Relaxed structures: TiSn2PtS8

In TiSn2PtS8, one Sn atom in 6 was replaced by In or Bi. All runs used one cell of 36 atoms, in which the atoms and the lattice relaxed.

In substituting for Sn in TiSn2PtS8 (P-3m1), 1 in 6, relaxed in r2SCAN+D3(BJ) (VASP):
{"group": "P31m", "cell": {"a": 6.211, "c": 22.152}, "sites": [["In", "1a", 0, 0, 0.7589], ["Pt", "1a", 0, 0, 0.9919], ["Pt", "2b", "1/3", "2/3", 0.9917], ["S", "3c", 0, 0.3329, 0.9381], ["S", "3c", 0, 0.3333, 0.1767], ["S", "3c", 0, 0.3333, 0.4435], ["S", "3c", 0, 0.3416, 0.6932], ["S", "3c", 0, 0.6621, 0.828], ["S", "3c", 0, 0.6663, 0.0466], ["S", "3c", 0, 0.6666, 0.311], ["S", "3c", 0, 0.6667, 0.5635], ["Sn", "1a", 0, 0, 0.244], ["Sn", "2b", "1/3", "2/3", 0.244], ["Sn", "2b", "1/3", "2/3", 0.7603], ["Ti", "1a", 0, 0, 0.5041], ["Ti", "2b", "1/3", "2/3", 0.5036]]}

In substituting for Sn in TiSn2PtS8 (P-3m1), 1 in 6, relaxed in rev-vdW-DF2 (VASP):
{"group": "P31m", "cell": {"a": 6.249, "c": 21.831}, "sites": [["In", "1a", 0, 0, 0.759], ["Pt", "1a", 0, 0, 0.9922], ["Pt", "2b", "1/3", "2/3", 0.992], ["S", "3c", 0, 0.3334, 0.3125], ["S", "3c", 0, 0.3337, 0.0479], ["S", "3c", 0, 0.3338, 0.5643], ["S", "3c", 0, 0.3367, 0.8305], ["S", "3c", 0, 0.6586, 0.6919], ["S", "3c", 0, 0.6668, 0.174], ["S", "3c", 0, 0.6671, 0.9372], ["S", "3c", 0, 0.6671, 0.4424], ["Sn", "1a", 0, 0, 0.2435], ["Sn", "2b", "1/3", "2/3", 0.2433], ["Sn", "2b", "1/3", "2/3", 0.7607], ["Ti", "1a", 0, 0, 0.5058], ["Ti", "2b", "1/3", "2/3", 0.5026]]}

Bi substituting for Sn in TiSn2PtS8 (P-3m1), 1 in 6, relaxed in r2SCAN+D3(BJ) (VASP):
{"group": "P31m", "cell": {"a": 6.219, "c": 22.793}, "sites": [["Bi", "1a", 0, 0, 0.2471], ["Pt", "1a", 0, 0, 0.999], ["Pt", "2b", "1/3", "2/3", 0.999], ["S", "3c", 0, 0.3329, 0.5595], ["S", "3c", 0, 0.3333, 0.8196], ["S", "3c", 0, 0.3335, 0.0518], ["S", "3c", 0, 0.3558, 0.3131], ["S", "3c", 0, 0.6511, 0.1777], ["S", "3c", 0, 0.6664, 0.4429], ["S", "3c", 0, 0.6667, 0.6893], ["S", "3c", 0, 0.6668, 0.9462], ["Sn", "1a", 0, 0, 0.7544], ["Sn", "2b", "1/3", "2/3", 0.2448], ["Sn", "2b", "1/3", "2/3", 0.7544], ["Ti", "1a", 0, 0, 0.4997], ["Ti", "2b", "1/3", "2/3", 0.5018]]}

Bi substituting for Sn in TiSn2PtS8 (P-3m1), 1 in 6, relaxed in rev-vdW-DF2 (VASP):
{"group": "P31m", "cell": {"a": 6.259, "c": 22.373}, "sites": [["Bi", "1a", 0, 0, 0.2492], ["Pt", "1a", 0, 0, 0.9997], ["Pt", "2b", "1/3", "2/3", 0.9993], ["S", "3c", 0, 0.3328, 0.9455], ["S", "3c", 0, 0.3334, 0.6885], ["S", "3c", 0, 0.3342, 0.442], ["S", "3c", 0, 0.3411, 0.1733], ["S", "3c", 0, 0.6342, 0.3131], ["S", "3c", 0, 0.6658, 0.0533], ["S", "3c", 0, 0.6668, 0.8234], ["S", "3c", 0, 0.6674, 0.5608], ["Sn", "1a", 0, 0, 0.7558], ["Sn", "2b", "1/3", "2/3", 0.2408], ["Sn", "2b", "1/3", "2/3", 0.7559], ["Ti", "1a", 0, 0, 0.4963], ["Ti", "2b", "1/3", "2/3", 0.5036]]}
